Relaxed structures: BeO

Biaxial strain was applied to BeO in the (100) plane. Positive strain is tensile. The atoms and the rest of the lattice relaxed, so that the only stress is the imposed one.

BeO (P42/mnm), relaxed in WC (GPAW):
{"group": "P4_2/mnm", "cell": {"a": 4.639, "c": 2.705}, "sites": [["Be", "4f", 0.1736, 0.1736, 0], ["O", "4g", 0.1886, 0.8114, 0]]}

BeO (P42/mnm), relaxed in mBEEF (VASP):
{"group": "P4_2/mnm", "cell": {"a": 4.61, "c": 2.682}, "sites": [["Be", "4f", 0.1732, 0.1732, 0], ["O", "4g", 0.1886, 0.8114, 0]]}

BeO (P42/mnm), relaxed in SCAN (VASP):
{"group": "P4_2/mnm", "cell": {"a": 4.597, "c": 2.679}, "sites": [["Be", "4f", 0.1738, 0.1738, 0], ["O", "4g", 0.1886, 0.8114, 0]]}

BeO (P42/mnm), +1% biaxial strain in the (100) plane, relaxed in HSE06 (VASP):
{"group": "Pnnm", "cell": {"a": 4.569, "b": 4.647, "c": 2.706}, "sites": [["Be", "4g", 0.1729, 0.1742, 0], ["O", "4g", 0.1918, 0.8137, 0]]}

BeO (P42/mnm), +1% biaxial strain in the (100) plane, relaxed in PBEsol (VASP):
{"group": "Pnnm", "cell": {"a": 4.579, "b": 4.66, "c": 2.717}, "sites": [["Be", "4g", 0.173, 0.1744, 0], ["O", "4g", 0.1922, 0.8139, 0]]}

BeO (P42/mnm), +1% biaxial strain in the (100) plane, relaxed in r2SCAN (VASP):
{"group": "Pnnm", "cell": {"a": 4.58, "b": 4.658, "c": 2.712}, "sites": [["Be", "4g", 0.1732, 0.1748, 0], ["O", "4g", 0.1921, 0.8136, 0]]}

BeO (P42/mnm), +1% biaxial strain in the (100) plane, relaxed in mBEEF (VASP):
{"group": "Pnnm", "cell": {"a": 4.578, "b": 4.656, "c": 2.709}, "sites": [["Be", "4g", 0.1729, 0.1741, 0], ["O", "4g", 0.1915, 0.8136, 0]]}

BeO (P42/mnm), +1% biaxial strain in the (100) plane, relaxed in SCAN (VASP):
{"group": "Pnnm", "cell": {"a": 4.565, "b": 4.643, "c": 2.705}, "sites": [["Be", "4g", 0.1737, 0.1744, 0], ["O", "4g", 0.1914, 0.8134, 0]]}

BeO (P42/mnm), +2% biaxial strain in the (100) plane, relaxed in HSE06 (VASP):
{"group": "Pnnm", "cell": {"a": 4.537, "b": 4.693, "c": 2.733}, "sites": [["Be", "4g", 0.1726, 0.175, 0], ["O", "4g", 0.1945, 0.8158, 0]]}

BeO (P42/mnm), +2% biaxial strain in the (100) plane, relaxed in PBEsol (VASP):
{"group": "Pnnm", "cell": {"a": 4.545, "b": 4.706, "c": 2.744}, "sites": [["Be", "4g", 0.1729, 0.1752, 0], ["O", "4g", 0.1952, 0.8161, 0]]}

BeO (P42/mnm), +2% biaxial strain in the (100) plane, relaxed in r2SCAN (VASP):
{"group": "Pnnm", "cell": {"a": 4.548, "b": 4.704, "c": 2.739}, "sites": [["Be", "4g", 0.1728, 0.1756, 0], ["O", "4g", 0.1948, 0.8156, 0]]}

BeO (P42/mnm), +2% biaxial strain in the (100) plane, relaxed in mBEEF (VASP):
{"group": "Pnnm", "cell": {"a": 4.548, "b": 4.702, "c": 2.736}, "sites": [["Be", "4g", 0.1725, 0.1749, 0], ["O", "4g", 0.1941, 0.8155, 0]]}

BeO (P42/mnm), +2% biaxial strain in the (100) plane, relaxed in SCAN (VASP):
{"group": "Pnnm", "cell": {"a": 4.534, "b": 4.689, "c": 2.732}, "sites": [["Be", "4g", 0.1735, 0.175, 0], ["O", "4g", 0.1941, 0.8153, 0]]}

BeO (P42/mnm), +3% biaxial strain in the (100) plane, relaxed in HSE06 (VASP):
{"group": "Pnnm", "cell": {"a": 4.507, "b": 4.739, "c": 2.76}, "sites": [["Be", "4g", 0.1724, 0.1756, 0], ["O", "4g", 0.1969, 0.8174, 0]]}

BeO (P42/mnm), +3% biaxial strain in the (100) plane, relaxed in PBEsol (VASP):
{"group": "Pnnm", "cell": {"a": 4.512, "b": 4.752, "c": 2.771}, "sites": [["Be", "4g", 0.1728, 0.1758, 0], ["O", "4g", 0.1978, 0.8179, 0]]}

BeO (P42/mnm), +3% biaxial strain in the (100) plane, relaxed in r2SCAN (VASP):
{"group": "Pnnm", "cell": {"a": 4.518, "b": 4.75, "c": 2.766}, "sites": [["Be", "4g", 0.1725, 0.1764, 0], ["O", "4g", 0.1972, 0.8173, 0]]}

BeO (P42/mnm), +3% biaxial strain in the (100) plane, relaxed in WC (GPAW):
{"group": "Pnnm", "cell": {"a": 4.534, "b": 4.778, "c": 2.787}, "sites": [["Be", "4g", 0.173, 0.176, 0], ["O", "4g", 0.1978, 0.8183, 0]]}

BeO (P42/mnm), +3% biaxial strain in the (100) plane, relaxed in mBEEF (VASP):
{"group": "Pnnm", "cell": {"a": 4.518, "b": 4.748, "c": 2.763}, "sites": [["Be", "4g", 0.1723, 0.1756, 0], ["O", "4g", 0.1963, 0.8171, 0]]}

BeO (P42/mnm), +3% biaxial strain in the (100) plane, relaxed in SCAN (VASP):
{"group": "Pnnm", "cell": {"a": 4.503, "b": 4.735, "c": 2.759}, "sites": [["Be", "4g", 0.173, 0.1758, 0], ["O", "4g", 0.1969, 0.8171, 0]]}

BeO (P42/mnm), +3% biaxial strain in the (100) plane, other dimensions held, relaxed in HSE06 (VASP):
{"group": "Pnnm", "cell": {"a": 4.601, "b": 4.739, "c": 2.76}, "sites": [["Be", "4g", 0.1729, 0.1749, 0], ["O", "4g", 0.1925, 0.8149, 0]]}

BeO (P42/mnm), +3% biaxial strain in the (100) plane, other dimensions held, relaxed in PBEsol (VASP):
{"group": "Pnnm", "cell": {"a": 4.614, "b": 4.752, "c": 2.771}, "sites": [["Be", "4g", 0.1732, 0.175, 0], ["O", "4g", 0.1929, 0.8151, 0]]}

BeO (P42/mnm), +3% biaxial strain in the (100) plane, other dimensions held, relaxed in r2SCAN (VASP):
{"group": "Pnnm", "cell": {"a": 4.612, "b": 4.75, "c": 2.766}, "sites": [["Be", "4g", 0.1732, 0.1755, 0], ["O", "4g", 0.1927, 0.8146, 0]]}

BeO (P42/mnm), +3% biaxial strain in the (100) plane, other dimensions held, relaxed in mBEEF (VASP):
{"group": "Pnnm", "cell": {"a": 4.61, "b": 4.748, "c": 2.763}, "sites": [["Be", "4g", 0.1727, 0.1748, 0], ["O", "4g", 0.1922, 0.8148, 0]]}

BeO (P42/mnm), +3% biaxial strain in the (100) plane, other dimensions held, relaxed in SCAN (VASP):
{"group": "Pnnm", "cell": {"a": 4.597, "b": 4.735, "c": 2.759}, "sites": [["Be", "4g", 0.1738, 0.175, 0], ["O", "4g", 0.1921, 0.8144, 0]]}
